Cu8Ge (I4/mmm)

Cu8Ge was derived from Ni8Ge (I4/mmm) by replacing Ni by Ru, then replacing Ru by Cu.

We optimised the atoms and lattice with plane-wave r2SCAN in VASP, keeping the symmetry. For comparison we relaxed it with the machine-learned potential PET-OMat-S.

Computing times, on virtual CPUs of a shared AMD EPYC server
Method | k-points | One run
r2SCAN (VASP) | 9×9×9 | not given
r2SCAN (GPAW) | 9×9×9 | 7.3 min on 8 CPUs
OFR2 (VASP) | 9×9×9 | not given
PET-OMat-S | n/a | under 1 s on 1 CPU
One run is the wall time to compute the 9-atom cell from scratch, at fixed geometry with those k-points, plus any analysis of its bands, orbitals and charges, which differs between methods.

The density of states is a broadened average over interpolated bands, and can be 20% or more from the value at the Fermi level itself.

Property | Method and value
Formation energy (eV/atom) | r2SCAN gives 0.004, PET-OMat-S gives 0.001
Volume per atom (Å³) | r2SCAN gives 11.87, PET-OMat-S gives 12.23
Bulk modulus (GPa) | PET-OMat-S gives 127
Density of states at E_F (states/eV per atom) | r2SCAN gives 0.25

It has no band gap in r2SCAN, and the states at the Fermi level are mainly Cu d and Cu p.

At 0 K, PET-OMat-S finds no imaginary vibration in a supercell of 72 atoms.

data_Cu8Ge
_symmetry_space_group_name_H-M 'I4/mmm'
_symmetry_Int_Tables_number 139
_cell_length_a 7.66
_cell_length_b 7.66
_cell_length_c 3.64
_cell_angle_alpha 90
_cell_angle_beta 90
_cell_angle_gamma 90
loop_
_atom_site_label
_atom_site_fract_x
_atom_site_fract_y
_atom_site_fract_z
Cu1 0.3318 0.3318 0
Cu2 0 0.3356 0
Ge1 0 0 0